Relaxed structures: Mg3In2Ga3

In Mg3In2Ga3, a fraction x of the In atoms was replaced by Tl. Every composition used one cell of 16 atoms with 4 of these sites, and the atoms and the lattice relaxed.

Mg3In2Ga3 (C2/m), relaxed in PBEsol (VASP):
{"group": "C2/m", "cell": {"a": 6.035, "b": 17.82, "c": 4.19, "beta": 133.92}, "sites": [["Ga", "2b", 0, 0.5, 0], ["Ga", "4h", 0, 0.1122, 0.5], ["In", "4g", 0, 0.2473, 0], ["Mg", "2a", 0, 0, 0], ["Mg", "4h", 0, 0.3797, 0.5]]}

Mg3TlInGa3 (C2), relaxed in PBEsol (VASP):
{"group": "C2", "cell": {"a": 6.105, "b": 17.652, "c": 4.287, "beta": 134.24}, "sites": [["Ga", "2a", 0, 0.4996, 0], ["Ga", "2b", 0, 0.108, 0.5], ["Ga", "2b", 0, 0.891, 0.5], ["In", "2a", 0, 0.754, 0], ["Mg", "2a", 0, 0.9999, 0], ["Mg", "2b", 0, 0.3809, 0.5], ["Mg", "2b", 0, 0.6195, 0.5], ["Tl", "2a", 0, 0.2471, 0]]}

Mg3Tl2Ga3 (C2/m), relaxed in PBEsol (VASP):
{"group": "C2/m", "cell": {"a": 6.193, "b": 17.596, "c": 4.311, "beta": 133.82}, "sites": [["Ga", "2b", 0, 0.5, 0], ["Ga", "4h", 0, 0.1064, 0.5], ["Mg", "2a", 0, 0, 0], ["Mg", "4h", 0, 0.382, 0.5], ["Tl", "4g", 0, 0.2431, 0]]}
